Relaxed structures: CaSc2HfO6

In CaSc2HfO6, every Hf atom was replaced by Ti or Zr. Each began in the structure of CaSc2HfO6, and the atoms and the lattice relaxed within its symmetry.

CaSc2HfO6 (R-3), relaxed in PBEsol+U (VASP):
{"group": "R-3", "cell": {"a": 5.417, "c": 16.276}, "sites": [["Ca", "3a", 0, 0, 0], ["Hf", "3b", 0, 0, 0.5], ["O", "18f", 0.0129, 0.3632, 0.7689], ["Sc", "6c", 0, 0, 0.1895]]}

CaSc2HfO6 (R-3), relaxed in r2SCAN+rVV10 (our DFT code):
{"group": "R-3", "cell": {"a": 5.433, "c": 16.207}, "sites": [["Ca", "3a", 0, 0, 0], ["Hf", "3b", 0, 0, 0.5], ["O", "18f", 0.0132, 0.3623, 0.7686], ["Sc", "6c", 0, 0, 0.1899]]}

CaSc2HfO6 (R-3), relaxed in MS1 (VASP):
{"group": "R-3", "cell": {"a": 5.463, "c": 16.532}, "sites": [["Ca", "3a", 0, 0, 0], ["Hf", "3b", 0, 0, 0.5], ["O", "18f", 0.0114, 0.6476, 0.7696], ["Sc", "6c", 0, 0, 0.1879]]}

CaSc2HfO6 (R-3), relaxed in HSE06 (our DFT code):
{"group": "R-3", "cell": {"a": 5.441, "c": 16.406}, "sites": [["Ca", "3a", 0, 0, 0], ["Hf", "3b", 0, 0, 0.5], ["O", "18f", 0.0136, 0.6516, 0.7696], ["Sc", "6c", 0, 0, 0.1884]]}

CaSc2HfO6 (R-3), relaxed in BLYP (SIESTA):
{"group": "R-3", "cell": {"a": 5.527, "c": 16.677}, "sites": [["Ca", "3a", 0, 0, 0], ["Hf", "3b", 0, 0, 0.5], ["O", "18f", 0.0119, 0.6514, 0.7693], ["Sc", "6c", 0, 0, 0.1897]]}

CaSc2TiO6 (R-3), relaxed in PBEsol (our DFT code):
{"group": "R-3", "cell": {"a": 5.265, "c": 16.243}, "sites": [["Ca", "3a", 0, 0, 0], ["O", "18f", 0.0018, 0.635, 0.7696], ["Sc", "6c", 0, 0, 0.1899], ["Ti", "3b", 0, 0, 0.5]]}

CaSc2TiO6 (R-3), relaxed in PBEsol+U (VASP):
{"group": "R-3", "cell": {"a": 5.292, "c": 16.26}, "sites": [["Ca", "3a", 0, 0, 0], ["O", "18f", 0.003, 0.3666, 0.7695], ["Sc", "6c", 0, 0, 0.19], ["Ti", "3b", 0, 0, 0.5]]}

CaSc2TiO6 (R-3), relaxed in r2SCAN+rVV10 (our DFT code):
{"group": "R-3", "cell": {"a": 5.282, "c": 16.186}, "sites": [["Ca", "3a", 0, 0, 0], ["O", "18f", 0.0009, 0.3662, 0.7694], ["Sc", "6c", 0, 0, 0.1906], ["Ti", "3b", 0, 0, 0.5]]}

CaSc2TiO6 (R-3), relaxed in MS1 (VASP):
{"group": "R-3", "cell": {"a": 5.331, "c": 16.528}, "sites": [["Ca", "3a", 0, 0, 0], ["O", "18f", 0.0008, 0.6342, 0.7702], ["Sc", "6c", 0, 0, 0.1882], ["Ti", "3b", 0, 0, 0.5]]}

CaSc2TiO6 (R-3), relaxed in HSE06 (our DFT code):
{"group": "R-3", "cell": {"a": 5.281, "c": 16.361}, "sites": [["Ca", "3a", 0, 0, 0], ["O", "18f", 0.0003, 0.3658, 0.7703], ["Sc", "6c", 0, 0, 0.1892], ["Ti", "3b", 0, 0, 0.5]]}

CaSc2TiO6 (R-3), relaxed in BLYP (SIESTA):
{"group": "R-3", "cell": {"a": 5.38, "c": 16.663}, "sites": [["Ca", "3a", 0, 0, 0], ["O", "18f", 0.0006, 0.364, 0.7701], ["Sc", "6c", 0, 0, 0.19], ["Ti", "3b", 0, 0, 0.5]]}

CaSc2ZrO6 (R-3), relaxed in r2SCAN (our DFT code):
{"group": "R-3", "cell": {"a": 5.464, "c": 16.326}, "sites": [["Ca", "3a", 0, 0, 0], ["O", "18f", 0.0132, 0.318, 0.1024], ["Sc", "6c", 0, 0, 0.1891], ["Zr", "3b", 0, 0, 0.5]]}

CaSc2ZrO6 (R-3), relaxed in PBEsol (our DFT code):
{"group": "R-3", "cell": {"a": 5.434, "c": 16.265}, "sites": [["Ca", "3a", 0, 0, 0], ["O", "18f", 0.0134, 0.696, 0.1022], ["Sc", "6c", 0, 0, 0.189], ["Zr", "3b", 0, 0, 0.5]]}

CaSc2ZrO6 (R-3), relaxed in PBEsol+U (VASP):
{"group": "R-3", "cell": {"a": 5.443, "c": 16.283}, "sites": [["Ca", "3a", 0, 0, 0], ["O", "18f", 0.0138, 0.6962, 0.1022], ["Sc", "6c", 0, 0, 0.1892], ["Zr", "3b", 0, 0, 0.5]]}

CaSc2ZrO6 (R-3), relaxed in r2SCAN+rVV10 (our DFT code):
{"group": "R-3", "cell": {"a": 5.455, "c": 16.207}, "sites": [["Ca", "3a", 0, 0, 0], ["O", "18f", 0.0133, 0.6953, 0.102], ["Sc", "6c", 0, 0, 0.1897], ["Zr", "3b", 0, 0, 0.5]]}

CaSc2ZrO6 (R-3), relaxed in MS1 (VASP):
{"group": "R-3", "cell": {"a": 5.496, "c": 16.545}, "sites": [["Ca", "3a", 0, 0, 0], ["O", "18f", 0.0147, 0.3632, 0.7696], ["Sc", "6c", 0, 0, 0.1876], ["Zr", "3b", 0, 0, 0.5]]}

CaSc2ZrO6 (R-3), relaxed in HSE06 (our DFT code):
{"group": "R-3", "cell": {"a": 5.453, "c": 16.401}, "sites": [["Ca", "3a", 0, 0, 0], ["O", "18f", 0.0136, 0.3185, 0.103], ["Sc", "6c", 0, 0, 0.1882], ["Zr", "3b", 0, 0, 0.5]]}

CaSc2ZrO6 (R-3), relaxed in BLYP (SIESTA):
{"group": "R-3", "cell": {"a": 5.55, "c": 16.679}, "sites": [["Ca", "3a", 0, 0, 0], ["O", "18f", 0.0124, 0.319, 0.1026], ["Sc", "6c", 0, 0, 0.1895], ["Zr", "3b", 0, 0, 0.5]]}

CaSc2TiO6 (R-3), held on the lattice of CaSc2HfO6, relaxed in r2SCAN (our DFT code):
{"group": "R-3", "cell": {"a": 5.443, "c": 16.326}, "sites": [["Ca", "3a", 0, 0, 0], ["O", "18f", 0.0006, 0.3642, 0.7712], ["Sc", "6c", 0, 0, 0.1892], ["Ti", "3b", 0, 0, 0.5]]}

CaSc2TiO6 (R-3), held on the lattice of CaSc2HfO6, relaxed in PBEsol (our DFT code):
{"group": "R-3", "cell": {"a": 5.417, "c": 16.271}, "sites": [["Ca", "3a", 0, 0, 0], ["O", "18f", 0.0014, 0.6365, 0.7711], ["Sc", "6c", 0, 0, 0.1891], ["Ti", "3b", 0, 0, 0.5]]}

CaSc2TiO6 (R-3), held on the lattice of CaSc2HfO6, relaxed in PBEsol+U (VASP):
{"group": "R-3", "cell": {"a": 5.417, "c": 16.276}, "sites": [["Ca", "3a", 0, 0, 0], ["O", "18f", 0.0027, 0.6375, 0.7707], ["Sc", "6c", 0, 0, 0.1895], ["Ti", "3b", 0, 0, 0.5]]}

CaSc2TiO6 (R-3), held on the lattice of CaSc2HfO6, relaxed in r2SCAN+rVV10 (our DFT code):
{"group": "R-3", "cell": {"a": 5.433, "c": 16.207}, "sites": [["Ca", "3a", 0, 0, 0], ["O", "18f", 0.0006, 0.3644, 0.7708], ["Sc", "6c", 0, 0, 0.1899], ["Ti", "3b", 0, 0, 0.5]]}

CaSc2TiO6 (R-3), held on the lattice of CaSc2HfO6, relaxed in MS1 (VASP):
{"group": "R-3", "cell": {"a": 5.463, "c": 16.531}, "sites": [["Ca", "3a", 0, 0, 0], ["O", "18f", 0.0008, 0.3657, 0.7714], ["Sc", "6c", 0, 0, 0.188], ["Ti", "3b", 0, 0, 0.5]]}

CaSc2TiO6 (R-3), held on the lattice of CaSc2HfO6, relaxed in HSE06 (our DFT code):
{"group": "R-3", "cell": {"a": 5.441, "c": 16.406}, "sites": [["Ca", "3a", 0, 0, 0], ["O", "18f", 0.0002, 0.6361, 0.2281], ["Sc", "6c", 0, 0, 0.1883], ["Ti", "3b", 0, 0, 0.5]]}

CaSc2TiO6 (R-3), held on the lattice of CaSc2HfO6, relaxed in BLYP (SIESTA):
{"group": "R-3", "cell": {"a": 5.527, "c": 16.677}, "sites": [["Ca", "3a", 0, 0, 0], ["O", "18f", 0.0002, 0.3621, 0.7713], ["Sc", "6c", 0, 0, 0.1895], ["Ti", "3b", 0, 0, 0.5]]}
